Relaxed structures: ZnGa2Te4

In ZnGa2Te4, one Ga atom in 10 (site 1 of 2) was replaced by Si, In or Pb. All runs used one cell of 35 atoms, in which the atoms and the lattice relaxed.

Si substituting for Ga (site 1 of 2) in ZnGa2Te4 (I-4), 1 in 10, relaxed in PBE (GPAW):
{"group": "I-4", "cell": {"a": 13.574, "c": 11.994}, "sites": [["Ga", "2d", 0, 0.5, 0.75], ["Ga", "8g", 0.0988, 0.3006, 0.0007], ["Ga", "8g", 0.1024, 0.8009, 0.2488], ["Si", "2b", 0, 0, 0.5], ["Te", "8g", 0.0398, 0.1535, 0.8665], ["Te", "8g", 0.0485, 0.641, 0.1351], ["Te", "8g", 0.0533, 0.6588, 0.6336], ["Te", "8g", 0.0568, 0.1447, 0.3693], ["Te", "8g", 0.2398, 0.7551, 0.8645], ["Zn", "2a", 0, 0, 0], ["Zn", "8g", 0.1016, 0.3009, 0.5028]]}

In substituting for Ga (site 1 of 2) in ZnGa2Te4 (I-4), 1 in 10, relaxed in PBE (GPAW):
{"group": "I-4", "cell": {"a": 13.612, "c": 12.048}, "sites": [["Ga", "2d", 0, 0.5, 0.75], ["Ga", "8g", 0.0994, 0.7976, 0.248], ["Ga", "8g", 0.1012, 0.2997, 0.9991], ["In", "2b", 0, 0, 0.5], ["Te", "8g", 0.0429, 0.1529, 0.867], ["Te", "8g", 0.0447, 0.64, 0.1308], ["Te", "8g", 0.0542, 0.659, 0.6343], ["Te", "8g", 0.0625, 0.1538, 0.3597], ["Te", "8g", 0.2425, 0.7522, 0.8681], ["Zn", "2a", 0, 0, 0], ["Zn", "8g", 0.0986, 0.3017, 0.5005]]}
